Relaxed structures: ScS

A uniaxial stress strained ScS along [001]. Positive strain is tensile. The atoms and the rest of the lattice relaxed, so that the only stress is the imposed one.

ScS (Fm-3m), +0.8% uniaxial strain along [001], relaxed in PBEsol:
{"group": "I4/mmm", "cell": {"a": 3.636, "c": 5.188}, "sites": [["S", "2a", 0, 0, 0], ["Sc", "2b", 0, 0, 0.5]]}

ScS (Fm-3m), +0.8% uniaxial strain along [001], relaxed in r2SCAN:
{"group": "I4/mmm", "cell": {"a": 3.68, "c": 5.251}, "sites": [["S", "2a", 0, 0, 0], ["Sc", "2b", 0, 0, 0.5]]}

ScS (Fm-3m), +1.6% uniaxial strain along [001], relaxed in PBEsol:
{"group": "I4/mmm", "cell": {"a": 3.633, "c": 5.229}, "sites": [["S", "2a", 0, 0, 0], ["Sc", "2b", 0, 0, 0.5]]}

ScS (Fm-3m), +1.6% uniaxial strain along [001], relaxed in r2SCAN:
{"group": "I4/mmm", "cell": {"a": 3.676, "c": 5.293}, "sites": [["S", "2a", 0, 0, 0], ["Sc", "2b", 0, 0, 0.5]]}

ScS (Fm-3m), +2.4% uniaxial strain along [001], relaxed in PBEsol:
{"group": "I4/mmm", "cell": {"a": 3.63, "c": 5.271}, "sites": [["S", "2a", 0, 0, 0], ["Sc", "2b", 0, 0, 0.5]]}

ScS (Fm-3m), +2.4% uniaxial strain along [001], relaxed in r2SCAN:
{"group": "I4/mmm", "cell": {"a": 3.673, "c": 5.334}, "sites": [["S", "2a", 0, 0, 0], ["Sc", "2b", 0, 0, 0.5]]}

ScS (Fm-3m), +2.4% uniaxial strain along [001], other dimensions held, relaxed in PBEsol:
{"group": "I4/mmm", "cell": {"a": 3.639, "c": 5.271}, "sites": [["S", "2a", 0, 0, 0], ["Sc", "2b", 0, 0, 0.5]]}

ScS (Fm-3m), +2.4% uniaxial strain along [001], other dimensions held, relaxed in r2SCAN:
{"group": "I4/mmm", "cell": {"a": 3.684, "c": 5.334}, "sites": [["S", "2a", 0, 0, 0], ["Sc", "2b", 0, 0, 0.5]]}
